Relaxed structures: ZrTi2V2N5

Films of ZrTi2V2N5 with (110) faces were cut to different thicknesses. Each has the bulk's composition, and bare surfaces. Indices refer to the conventional cell of the ordered crystal (I4/mmm). The in-plane lattice was held at the bulk's, and all atoms relaxed.

ZrTi2V2N5 (I4/mmm), relaxed in PBEsol:
{"group": "I4/mmm", "cell": {"a": 3.005, "c": 21.219}, "sites": [["N", "2a", 0, 0, 0], ["N", "4e", 0, 0, 0.2011], ["N", "4e", 0, 0, 0.3963], ["Ti", "4e", 0, 0, 0.3009], ["V", "4e", 0, 0, 0.1059], ["Zr", "2b", 0, 0, 0.5]]}

ZrTi2V2N5 (I4/mmm), relaxed in r2SCAN+rVV10:
{"group": "I4/mmm", "cell": {"a": 3.018, "c": 21.366}, "sites": [["N", "2a", 0, 0, 0], ["N", "4e", 0, 0, 0.2015], ["N", "4e", 0, 0, 0.3964], ["Ti", "4e", 0, 0, 0.3014], ["V", "4e", 0, 0, 0.1061], ["Zr", "2b", 0, 0, 0.5]]}

The (110) surface of ZrTi2V2N5 (I4/mmm), 4.2 Å film, relaxed in r2SCAN:
20
Lattice="4.2758 0 0 -2.1379 10.7053 0 0 0 15.1248" pbc="T T F"
Zr 0 0 6.427
N 0 2.224 6.352
N 2.138 8.481 6.352
N 2.138 4.31 6.495
N 0 6.395 6.495
N 2.138 0 6.608
Ti 0 4.255 6.602
Ti 2.138 6.45 6.602
V 2.138 2.289 6.728
V 0 8.416 6.728
V 0 2.289 8.397
V 2.138 8.416 8.397
N 0 0 8.517
Ti 2.138 4.255 8.523
Ti 0 6.45 8.523
N 0 4.31 8.629
N 2.138 6.395 8.629
Zr 2.138 0 8.698
N 2.138 2.224 8.773
N 0 8.481 8.773

The (110) surface of ZrTi2V2N5 (I4/mmm), 4.2 Å film, relaxed in PBEsol:
20
Lattice="4.2489 0 0 -2.1244 10.6103 0 0 0 15.1248" pbc="T T F"
Zr 0 0 6.42
N 0 2.21 6.442
N 2.124 8.4 6.442
N 2.124 4.252 6.498
N 0 6.358 6.498
N 2.124 0 6.602
Ti 0 4.246 6.599
Ti 2.124 6.364 6.599
V 2.124 2.24 6.7
V 0 8.37 6.7
V 0 2.24 8.425
V 2.124 8.37 8.425
N 0 0 8.523
Ti 2.124 4.246 8.526
Ti 0 6.364 8.526
N 0 4.252 8.627
N 2.124 6.358 8.627
Zr 2.124 0 8.705
N 2.124 2.21 8.683
N 0 8.4 8.683

The (110) surface of ZrTi2V2N5 (I4/mmm), 4.2 Å film, relaxed in r2SCAN+rVV10:
20
Lattice="4.2681 0 0 -2.1341 10.6816 0 0 0 15.1248" pbc="T T F"
Zr 0 0 6.417
N 0 2.222 6.396
N 2.134 8.46 6.396
N 2.134 4.294 6.498
N 0 6.387 6.498
N 2.134 0 6.61
Ti 0 4.257 6.598
Ti 2.134 6.425 6.598
V 2.134 2.272 6.707
V 0 8.41 6.707
V 0 2.272 8.417
V 2.134 8.41 8.417
N 0 0 8.515
Ti 2.134 4.257 8.527
Ti 0 6.425 8.527
N 0 4.294 8.626
N 2.134 6.387 8.626
Zr 2.134 0 8.708
N 2.134 2.222 8.729
N 0 8.46 8.729

The (110) surface of ZrTi2V2N5 (I4/mmm), 6.4 Å film, spin-polarized, relaxed in r2SCAN:
30
Lattice="4.2758 0 0 -2.1379 10.7053 0 0 0 17.2497" pbc="T T F"
N 2.138 0 6.344
Zr 0 0 6.437
N 0 2.235 6.437
N 2.138 8.47 6.437
N 2.138 4.318 6.475
N 0 6.387 6.475
Ti 0 4.284 6.645
Ti 2.138 6.421 6.645
V 2.138 2.27 6.678
V 0 8.435 6.678
N 0 0 8.625
Zr 2.138 0 8.625
V 0 2.215 8.625
N 2.138 2.215 8.625
N 0 4.313 8.625
Ti 2.138 4.271 8.625
Ti 0 6.434 8.625
N 2.138 6.393 8.625
N 0 8.49 8.625
V 2.138 8.49 8.625
V 2.138 2.27 10.572
Ti 0 4.284 10.605
Ti 2.138 6.421 10.605
V 0 8.435 10.572
Zr 0 0 10.813
N 0 2.235 10.813
N 2.138 4.318 10.774
N 0 6.387 10.774
N 2.138 8.47 10.813
N 2.138 0 10.905

The (110) surface of ZrTi2V2N5 (I4/mmm), 6.4 Å film, spin-polarized, relaxed in PBEsol:
30
Lattice="4.2489 0 0 -2.1244 10.6103 0 0 0 17.2497" pbc="T T F"
N 2.124 0 6.341
Zr 0 0 6.484
N 0 2.218 6.462
N 2.124 4.25 6.481
N 0 6.36 6.481
N 2.124 8.392 6.462
V 2.124 2.255 6.733
Ti 0 4.238 6.664
Ti 2.124 6.372 6.664
V 0 8.355 6.733
N 0 0 8.625
Zr 2.124 0 8.625
V 0 2.184 8.625
N 2.124 2.193 8.625
Ti 2.124 4.233 8.625
N 0 4.268 8.625
N 2.124 6.343 8.625
Ti 0 6.377 8.625
N 0 8.418 8.625
V 2.124 8.427 8.625
V 2.124 2.255 10.516
V 0 8.355 10.516
Ti 0 4.238 10.586
Ti 2.124 6.372 10.586
Zr 0 0 10.766
N 0 2.218 10.787
N 2.124 4.25 10.768
N 0 6.36 10.768
N 2.124 8.392 10.787
N 2.124 0 10.909

The (110) surface of ZrTi2V2N5 (I4/mmm), 6.4 Å film, spin-polarized, relaxed in r2SCAN+rVV10:
30
Lattice="4.2681 0 0 -2.1341 10.6816 0 0 0 17.2497" pbc="T T F"
N 2.134 0 6.346
Zr 0 0 6.439
N 0 2.23 6.439
N 2.134 8.452 6.439
N 2.134 4.307 6.476
N 0 6.375 6.476
Ti 0 4.275 6.645
Ti 2.134 6.407 6.645
V 2.134 2.261 6.681
V 0 8.42 6.681
N 0 0 8.625
Zr 2.134 0 8.625
V 0 2.209 8.625
N 2.134 2.21 8.625
N 0 4.303 8.625
Ti 2.134 4.261 8.625
Ti 0 6.42 8.625
N 2.134 6.379 8.625
N 0 8.472 8.625
V 2.134 8.473 8.625
V 2.134 2.261 10.569
Ti 0 4.275 10.604
Ti 2.134 6.407 10.604
V 0 8.42 10.569
Zr 0 0 10.811
N 0 2.23 10.81
N 2.134 4.307 10.773
N 0 6.375 10.773
N 2.134 8.452 10.81
N 2.134 0 10.904

The (110) surface of ZrTi2V2N5 (I4/mmm), 8.5 Å film, relaxed in r2SCAN:
40
Lattice="4.2758 0 0 -2.1379 10.7053 0 0 0 19.3745" pbc="T T F"
N 2.138 0 6.341
Zr 0 0 6.386
N 0 2.241 6.388
N 2.138 8.464 6.388
N 2.138 4.297 6.521
N 0 6.408 6.521
V 2.138 2.294 6.705
Ti 0 4.269 6.657
Ti 2.138 6.436 6.657
V 0 8.411 6.705
N 0 0 8.507
V 0 2.232 8.507
V 2.138 8.473 8.507
Zr 2.138 0 8.594
N 0 4.31 8.618
N 2.138 6.395 8.618
N 2.138 2.195 8.686
Ti 2.138 4.219 8.669
Ti 0 6.486 8.669
N 0 8.51 8.686
N 0 2.195 10.689
Ti 0 4.219 10.706
Ti 2.138 6.486 10.706
N 2.138 8.51 10.689
Zr 0 0 10.781
N 2.138 4.31 10.756
N 0 6.395 10.756
N 2.138 0 10.868
V 2.138 2.232 10.867
V 0 8.473 10.867
V 0 2.294 12.67
Ti 2.138 4.269 12.717
Ti 0 6.436 12.717
V 2.138 8.411 12.67
N 0 4.297 12.853
N 2.138 6.408 12.853
N 0 0 13.034
Zr 2.138 0 12.988
N 2.138 2.241 12.987
N 0 8.464 12.987

The (110) surface of ZrTi2V2N5 (I4/mmm), 8.5 Å film, relaxed in PBEsol:
40
Lattice="4.2489 0 0 -2.1244 10.6103 0 0 0 19.3745" pbc="T T F"
Zr 0 0 6.415
N 2.124 0 6.354
N 0 2.221 6.427
N 2.124 8.39 6.427
N 2.124 4.252 6.532
N 0 6.358 6.532
V 2.124 2.258 6.729
Ti 0 4.24 6.672
Ti 2.124 6.37 6.672
V 0 8.353 6.729
N 0 0 8.524
V 0 2.203 8.538
V 2.124 8.408 8.538
Zr 2.124 0 8.605
N 0 4.263 8.625
N 2.124 6.347 8.625
N 2.124 2.182 8.684
Ti 2.124 4.199 8.676
Ti 0 6.411 8.676
N 0 8.429 8.684
N 0 2.182 10.69
Ti 0 4.199 10.699
N 2.124 4.263 10.75
N 0 6.347 10.75
Ti 2.124 6.411 10.699
N 2.124 8.429 10.69
Zr 0 0 10.769
V 2.124 2.203 10.836
V 0 8.408 10.836
N 2.124 0 10.85
V 0 2.258 12.646
V 2.124 8.353 12.646
Ti 2.124 4.24 12.702
Ti 0 6.37 12.702
N 0 4.252 12.842
N 2.124 6.358 12.842
N 2.124 2.221 12.947
N 0 8.39 12.947
N 0 0 13.021
Zr 2.124 0 12.959

The (110) surface of ZrTi2V2N5 (I4/mmm), 8.5 Å film, relaxed in r2SCAN+rVV10:
40
Lattice="4.2681 0 0 -2.1341 10.6816 0 0 0 19.3745" pbc="T T F"
N 2.134 0 6.345
Zr 0 0 6.389
N 0 2.236 6.391
N 2.134 8.446 6.391
N 2.134 4.287 6.525
N 0 6.395 6.525
V 2.134 2.283 6.708
Ti 0 4.26 6.659
Ti 2.134 6.421 6.659
V 0 8.398 6.708
N 0 0 8.51
V 0 2.225 8.511
V 2.134 8.457 8.511
Zr 2.134 0 8.597
N 0 4.301 8.62
N 2.134 6.381 8.62
N 2.134 2.191 8.687
Ti 2.134 4.213 8.671
Ti 0 6.469 8.671
N 0 8.49 8.687
N 0 2.191 10.687
Ti 0 4.213 10.704
Ti 2.134 6.469 10.704
N 2.134 8.49 10.687
Zr 0 0 10.778
N 2.134 4.301 10.755
N 0 6.381 10.755
N 2.134 0 10.864
V 2.134 2.225 10.864
V 0 8.457 10.864
V 0 2.283 12.666
Ti 2.134 4.26 12.715
Ti 0 6.421 12.715
V 2.134 8.398 12.666
N 0 4.287 12.85
N 2.134 6.395 12.85
N 0 0 13.03
Zr 2.134 0 12.985
N 2.134 2.236 12.983
N 0 8.446 12.983
